Relaxed structures: Cu3SbS4

In Cu3SbS4, one Cu atom in 12 (site 1 of 2) was replaced by Pd, Cd or Pt. All runs used one cell of 32 atoms, in which the atoms and the lattice relaxed.

Pd substituting for Cu (site 1 of 2) in Cu3SbS4 (I-42m), 1 in 12, relaxed in r2SCAN (VASP):
{"group": "I-4", "cell": {"a": 7.592, "c": 21.695}, "sites": [["Cu", "2b", 0, 0, 0.5], ["Cu", "2c", 0, 0.5, 0.25], ["Cu", "2d", 0, 0.5, 0.75], ["Cu", "4e", 0, 0, 0.2468], ["Cu", "4f", 0, 0.5, 0.5014], ["Cu", "8g", 0.2459, 0.7523, 0.374], ["Pd", "2a", 0, 0, 0], ["S", "8g", 0.0102, 0.2522, 0.1897], ["S", "8g", 0.0103, 0.7498, 0.441], ["S", "8g", 0.0154, 0.2463, 0.6933], ["S", "8g", 0.0161, 0.7443, 0.9382], ["Sb", "8g", 0.2443, 0.7496, 0.6259]]}

Pd substituting for Cu (site 1 of 2) in Cu3SbS4 (I-42m), 1 in 12, relaxed in PBEsol (VASP):
{"group": "I-4", "cell": {"a": 7.56, "c": 21.449}, "sites": [["Cu", "2b", 0, 0, 0.5], ["Cu", "2c", 0, 0.5, 0.25], ["Cu", "2d", 0, 0.5, 0.75], ["Cu", "4e", 0, 0, 0.2473], ["Cu", "4f", 0, 0.5, 0.501], ["Cu", "8g", 0.245, 0.752, 0.3739], ["Pd", "2a", 0, 0, 0], ["S", "8g", 0.0146, 0.2518, 0.1908], ["S", "8g", 0.0149, 0.7498, 0.442], ["S", "8g", 0.0195, 0.2469, 0.694], ["S", "8g", 0.0221, 0.7445, 0.9396], ["Sb", "8g", 0.2448, 0.749, 0.6257]]}

Cd substituting for Cu (site 1 of 2) in Cu3SbS4 (I-42m), 1 in 12, relaxed in r2SCAN (VASP):
{"group": "I-4", "cell": {"a": 7.682, "c": 21.659}, "sites": [["Cd", "2a", 0, 0, 0], ["Cu", "2b", 0, 0, 0.5], ["Cu", "2c", 0, 0.5, 0.25], ["Cu", "2d", 0, 0.5, 0.75], ["Cu", "4e", 0, 0, 0.2484], ["Cu", "4f", 0, 0.5, 0.0028], ["Cu", "8g", 0.242, 0.7527, 0.372], ["S", "8g", 0.0119, 0.2481, 0.6932], ["S", "8g", 0.0138, 0.7295, 0.9341], ["S", "8g", 0.0155, 0.251, 0.1916], ["S", "8g", 0.0166, 0.7514, 0.4414], ["Sb", "8g", 0.2413, 0.2494, 0.3724]]}

Cd substituting for Cu (site 1 of 2) in Cu3SbS4 (I-42m), 1 in 12, relaxed in PBEsol (VASP):
{"group": "I-4", "cell": {"a": 7.634, "c": 21.477}, "sites": [["Cd", "2a", 0, 0, 0], ["Cu", "2b", 0, 0, 0.5], ["Cu", "2c", 0, 0.5, 0.25], ["Cu", "2d", 0, 0.5, 0.75], ["Cu", "4e", 0, 0, 0.2487], ["Cu", "4f", 0, 0.5, 0.0029], ["Cu", "8g", 0.2424, 0.7526, 0.3721], ["S", "8g", 0.0152, 0.2483, 0.6939], ["S", "8g", 0.0167, 0.7287, 0.9346], ["S", "8g", 0.0195, 0.2508, 0.1925], ["S", "8g", 0.0204, 0.7516, 0.4422], ["Sb", "8g", 0.241, 0.25, 0.3724]]}

Pt substituting for Cu (site 1 of 2) in Cu3SbS4 (I-42m), 1 in 12, relaxed in r2SCAN (VASP):
{"group": "I-4", "cell": {"a": 7.593, "c": 21.724}, "sites": [["Cu", "2b", 0, 0, 0.5], ["Cu", "2c", 0, 0.5, 0.25], ["Cu", "2d", 0, 0.5, 0.75], ["Cu", "4e", 0, 0, 0.2463], ["Cu", "4f", 0, 0.5, 0.5019], ["Cu", "8g", 0.2443, 0.7516, 0.374], ["Pt", "2a", 0, 0, 0], ["S", "8g", 0.0094, 0.2526, 0.1895], ["S", "8g", 0.0107, 0.7496, 0.4412], ["S", "8g", 0.0181, 0.2459, 0.6938], ["S", "8g", 0.0203, 0.7476, 0.9394], ["Sb", "8g", 0.2423, 0.7497, 0.6261]]}

Pt substituting for Cu (site 1 of 2) in Cu3SbS4 (I-42m), 1 in 12, relaxed in PBEsol (VASP):
{"group": "I-4", "cell": {"a": 7.572, "c": 21.447}, "sites": [["Cu", "2b", 0, 0, 0.5], ["Cu", "2c", 0, 0.5, 0.25], ["Cu", "2d", 0, 0.5, 0.75], ["Cu", "4e", 0, 0, 0.2471], ["Cu", "4f", 0, 0.5, 0.5008], ["Cu", "8g", 0.2436, 0.7512, 0.3736], ["Pt", "2a", 0, 0, 0], ["S", "8g", 0.0135, 0.252, 0.1907], ["S", "8g", 0.0158, 0.75, 0.4421], ["S", "8g", 0.0206, 0.2469, 0.6943], ["S", "8g", 0.0271, 0.7462, 0.9409], ["Sb", "8g", 0.2435, 0.7488, 0.6255]]}
